Crystal record: Ag2InAl3 (Fmm2)

Ag2InAl3 was derived from Cu2InAl3 (Fmm2; itself made from Al2Cu by substitution) by replacing Cu by Ag.

PBEsol: plane-wave DFT (Quantum ESPRESSO), gave the structure
MACE-MPA-0: machine-learned potential, relaxed for itself

Computing times, on virtual CPUs of a shared server
Method | k-points | One run
PBEsol (Quantum ESPRESSO) | 10×10×10 | 2.5 min on 8 CPUs
MACE-MPA-0 | n/a | under 1 s on 1 CPU
One run is the wall time to compute the 6-atom cell from scratch, at fixed geometry with those k-points, plus any analysis of its bands, orbitals and charges, which differs between methods.

A machine-learned potential finds that this structure, once disturbed, distorts and gains at least 25 meV per atom. The density of states is a broadened average over interpolated bands, and can be 20% or more from the value at the Fermi level itself.

The crystal is orthorhombic (Fmm2). Its primitive cell in POSCAR format:
Ag2InAl3
1.0
0 4.6064 4.4149
2.7054 0 4.4149
2.7054 4.6064 0
Al Ag In
3 2 1
Direct
0.8438 0.1415 0.8585
0.1415 0.8438 0.1562
0.6771 0.6771 0.3229
0.2378 0.2378 0.2622
0.7378 0.7378 0.7622
0.3621 0.3621 0.6379

At 0 K, MACE-MPA-0 finds a vibration that is very soft or unstable.

Method | Formation energy (eV/atom) | Volume per atom (Å³) | Bulk modulus (GPa) | Density of states at E_F (states/eV per atom)
PBEsol | 0.016 | 18.34 | n/a | 0.37
MACE-MPA-0 | 0.057 | 19.20 | 66 | n/a

It has no band gap in PBEsol. Local-orbital vdW-DF in the program SIESTA disagrees on the volume per atom, giving 20.69 Å³.